Crystal record: Hf2ScRu4In (P2/m)

This crystal was built from Hf3Ru4In (R-3m) by replacing 33.3% of the Hf by Sc in an ordered pattern.

Method
Structure relaxed by r2SCAN in our DFT code. Relaxed separately: the hybrid HSE06 (our DFT code), PBEsol (our DFT code) and the machine-learned potential PET-OMat-S.

Computing times, on virtual CPUs of a shared AMD EPYC server
Method | k-points | One run
r2SCAN (our DFT code) | 7×4×4 | 1.7 min on 2 CPUs
r2SCAN (VASP) | 7×4×4 | not given
PBEsol (our DFT code) | 7×4×4 | 2 min on 1 CPU
r2SCAN+SOC (our DFT code) | 7×4×4 | 2.8 min on 6 CPUs
HSE06 (our DFT code) | 7×4×4 | 94 s on 8 CPUs
PET-OMat-S | n/a | under 1 s on 1 CPU
One run is the wall time to compute the 16-atom cell from scratch, at fixed geometry with those k-points, plus any analysis of its bands, orbitals and charges, which differs between methods.

HSE06 tends to make a metal's bands too wide and its moments too large, so a GGA is often nearer to measurement. The density of states is a broadened average over interpolated bands, and can be 20% or more from the value at the Fermi level itself.

Structure
The crystal is monoclinic (P2/m). Its primitive cell in fractional coordinates:
a, b, c = 4.553, 7.814, 7.89 Å; α, β, γ = 109.58°, 90°, 90°
Ru 0 0.6351 0.8772
Ru 0.5 0.6347 0.3799
Ru 0 0.3649 0.1228
Ru 0.5 0.3653 0.6201
Ru 0.5 0.8798 0.1258
Ru 0 0.8762 0.626
Ru 0.5 0.1202 0.8742
Ru 0 0.1238 0.374
In 0.5 0.5 0
In 0 0.5 0.5
Hf 0 0 0
Hf 0.5 0 0.5
Hf 0.5 0.2607 0.2532
Hf 0.5 0.7393 0.7468
Sc 0 0.2608 0.7538
Sc 0 0.7392 0.2462

Stability
At 0 K, PBEsol finds no imaginary vibration at the zone centre. Its r2SCAN energy of mixing from Hf3Ru4In and Sc3Ru4In in the R-3m structure is −15 meV/atom.

Properties
Property | r2SCAN | HSE06 | PBEsol | PET-OMat-S
Formation energy (eV/atom) | −0.648 | −0.776 | −0.553 | −0.562
Volume per atom (Å³) | 16.53 | 16.45 | 16.22 | 16.79
Bulk modulus (GPa) | n/a | n/a | 193 | 173
Density of states within 0.4 eV of E_F (states/eV per atom) | 0.58 | 0.42 | 0.63 | n/a
Shear modulus (GPa) | n/a | n/a | 88 | 81
Debye temperature from elasticity (K) | n/a | n/a | 359 | 347

It has no band gap in r2SCAN. It has none in HSE06 either.